Relaxed structures: ZrSe3

The amount of Sb in a sheet of ZrSe3 was varied, by putting it in place of one Se atom (3-fold site) in cells of 32, 16 and 8 atoms. In each cell the atoms and the in-plane lattice relaxed.

A sheet of ZrSe3, relaxed in r2SCAN (VASP):
8
Lattice="5.4854 0 0 0 3.7788 0 0 0 19.2897" pbc="T T F"
Se 2.322 0.945 6.538
Se 4.667 0.945 6.538
Zr 3.494 2.834 8.171
Se 0.752 2.834 9.137
Se 3.494 0.945 10.153
Zr 0.752 0.945 11.119
Se 1.924 2.834 12.752
Se 5.064 2.834 12.752

A sheet of ZrSe3, relaxed in LDA (Quantum ESPRESSO):
8
Lattice="5.2845 0 0 0 3.6887 0 0 0 19.2897" pbc="T T F"
Se 2.176 0.922 6.584
Se 4.557 0.922 6.584
Zr 3.366 2.767 8.17
Se 0.724 2.767 9.131
Se 3.366 0.922 10.159
Zr 0.724 0.922 11.12
Se 1.915 2.767 12.705
Se 4.818 2.767 12.705

Sb substituting for Se (3-fold site) in a sheet of ZrSe3, 4.17% Sb, relaxed in r2SCAN (VASP):
32
Lattice="-5.3889 7.4959 0 -5.3889 -7.4959 0 0 0 19.2897" pbc="T T F"
Se -8.568 -2.817 6.513
Se -6.079 -2.82 6.519
Se -3.184 -2.806 6.48
Se -8.573 0.932 6.48
Se -6.081 0.928 6.49
Se -3.179 0.943 6.513
Se -0.69 0.946 6.519
Se -6.081 4.694 6.49
Zr -7.328 2.811 8.035
Zr -7.321 -4.685 8.086
Zr -7.329 -0.93 8.061
Zr -1.94 -0.944 8.061
Se -4.618 -4.685 9.09
Se -4.647 -0.952 9.127
Se -10.036 -0.922 9.127
Se -4.645 2.811 9.075
Se -7.321 -2.777 10.142
Se -7.349 0.946 10.102
Se -1.932 0.903 10.142
Se -7.349 4.676 10.102
Zr -4.665 0.972 11.02
Zr -4.665 4.65 11.02
Zr -4.673 -2.864 11.051
Zr -10.062 0.99 11.051
Se -3.39 2.811 12.643
Se -3.404 -4.685 12.652
Se -5.792 -4.685 12.81
Se -9.033 -0.949 12.788
Se -3.644 -0.925 12.788
Se -5.877 -0.23 13.107
Se -5.877 5.851 13.107
Sb -5.81 2.811 13.445

Sb substituting for Se (3-fold site) in a sheet of ZrSe3, 4.17% Sb, relaxed in PBEsol (VASP):
32
Lattice="-5.2924 7.3332 0 -5.2924 -7.3332 0 0 0 19.2897" pbc="T T F"
Se -5.939 -6.412 6.535
Se -5.939 -2.754 6.535
Se -3.186 -2.753 6.514
Se -8.471 -2.749 6.53
Se -8.478 0.92 6.514
Se -5.944 0.915 6.521
Se -3.179 0.916 6.53
Se -5.944 4.584 6.521
Zr -7.199 -4.583 8.084
Zr -7.211 -0.907 8.07
Zr -1.918 -0.926 8.07
Zr -7.218 2.75 8.069
Se -4.556 -4.583 9.13
Se -9.865 -0.885 9.11
Se -4.572 -0.949 9.11
Se -4.574 2.75 9.058
Se -7.207 -2.728 10.14
Se -7.234 0.922 10.138
Se -1.914 0.895 10.14
Se -7.234 4.578 10.138
Zr -4.577 0.939 11.009
Zr -4.577 4.561 11.009
Zr -4.618 -2.765 11.118
Zr -9.911 0.932 11.118
Se -3.294 2.75 12.623
Se -3.337 -4.583 12.656
Se -8.704 -0.951 12.703
Se -3.412 -0.882 12.703
Se -5.763 -4.583 12.844
Se -5.731 -0.442 13.023
Se -5.731 5.941 13.023
Sb -5.755 2.75 13.347

Sb substituting for Se (3-fold site) in a sheet of ZrSe3, 8.33% Sb, relaxed in r2SCAN (VASP):
16
Lattice="5.4956 3.7256 0 -5.4956 3.7256 0 0 0 19.2897" pbc="T T F"
Se -0.816 0.933 6.489
Se -3.162 4.654 6.487
Se -0.816 4.655 6.489
Se 2.334 4.66 6.487
Zr -1.985 2.794 8.14
Zr 3.509 2.794 8.135
Se 0.75 2.794 9.091
Se 0.749 6.52 9.092
Se 3.504 4.649 10.139
Se -1.992 4.665 10.139
Zr 0.717 0.925 11.073
Zr 0.717 4.663 11.073
Se -3.497 2.794 12.666
Se 1.945 2.794 12.674
Se -0.408 2.794 12.902
Sb -0.49 6.52 13.243

Sb substituting for Se (3-fold site) in a sheet of ZrSe3, 8.33% Sb, relaxed in PBEsol (VASP):
16
Lattice="5.3534 3.6614 0 -5.3534 3.6614 0 0 0 19.2897" pbc="T T F"
Se -0.736 0.919 6.524
Se -3.13 4.573 6.496
Se -0.736 4.574 6.524
Se 2.223 4.581 6.496
Zr -1.942 2.746 8.131
Zr 3.413 2.746 8.122
Se 0.728 2.746 9.08
Se 0.728 6.408 9.084
Se -1.948 4.59 10.151
Se 3.405 4.564 10.151
Zr 0.7 0.917 11.08
Zr 0.7 4.575 11.08
Se -3.351 2.746 12.622
Se 1.948 2.746 12.648
Se -0.457 2.746 12.891
Sb -0.513 6.408 13.238

Sb substituting for Se (3-fold site) in a sheet of ZrSe3, 16.7% Sb, relaxed in r2SCAN (VASP):
8
Lattice="5.469 0 0 0 3.6992 0 0 0 19.2897" pbc="T T F"
Se 2.342 0.925 6.444
Se 4.687 0.925 6.454
Zr 3.515 2.774 8.107
Se 0.769 2.774 9.06
Se 3.509 0.925 10.117
Zr 0.729 0.925 11.042
Se 1.964 2.774 12.643
Sb 4.888 2.774 13.291

Sb substituting for Se (3-fold site) in a sheet of ZrSe3, 16.7% Sb, relaxed in PBEsol (VASP):
8
Lattice="5.3605 0 0 0 3.6377 0 0 0 19.2897" pbc="T T F"
Se 2.263 0.909 6.446
Se 4.648 0.909 6.509
Zr 3.435 2.728 8.108
Se 0.751 2.728 9.049
Se 3.432 0.909 10.134
Zr 0.725 0.909 11.048
Se 1.97 2.728 12.618
Sb 4.734 2.728 13.248

Sb substituting for Se (3-fold site) in a sheet of ZrSe3, 16.7% Sb, relaxed in LDA (Quantum ESPRESSO):
8
Lattice="5.303 0 0 0 3.6037 0 0 0 19.2897" pbc="T T F"
Se 2.225 0.901 6.464
Se 4.612 0.901 6.536
Zr 3.395 2.703 8.112
Se 0.739 2.703 9.051
Se 3.392 0.901 10.132
Zr 0.718 0.901 11.047
Se 1.964 2.703 12.591
Sb 4.679 2.703 13.226
